Hexagonal WTiS2Te2 from first principles

WTiS2Te2 was derived from WMoS2Te2 (P-6m2; itself made from MoS2 by substitution) by replacing Mo by Ti.

The geometry is from PBE+D3(BJ) (VASP, 450 eV cutoff) under symmetry constraints. Single-point runs followed with LDA (GPAW).

Computing times, on virtual CPUs of a shared server
Method | k-points | One run
PBE+D3(BJ) (VASP) | 13×13×3 | not given
LDA (GPAW) | 13×13×3 | 3.1 min on 2 CPUs
One run is the wall time to compute the 6-atom cell from scratch, at fixed geometry with those k-points, plus any analysis of its bands, orbitals and charges, which differs between methods.

The density of states is a broadened average over interpolated bands, and can be 20% or more from the value at the Fermi level itself. The formation energy's elemental references include the S8 molecule. The spins were started parallel, and another order may lie lower.

Property | PBE+D3(BJ) | LDA
Formation energy (eV/atom) | −0.656 | n/a
Spin moment per atom (μB) | 0.06 | 0.00
Volume per atom (Å³) | 20.58 | n/a
Density of states at E_F (states/eV per atom) | 0.57 | 0.63

It has no band gap in PBE+D3(BJ), and the states at the Fermi level are mainly Ti d and Te p.

{"space_group": "P-6m2 (No. 187)", "abc_angstrom": [3.26, 3.26, 13.416], "angles": [90, 90, 120], "sites": [["S", "2i", 0.6667, 0.3333, 0.3852], ["Ti", "1e", 0.6667, 0.3333, 0], ["Te", "2h", 0.3333, 0.6667, 0.1514], ["W", "1d", 0.3333, 0.6667, 0.5]]}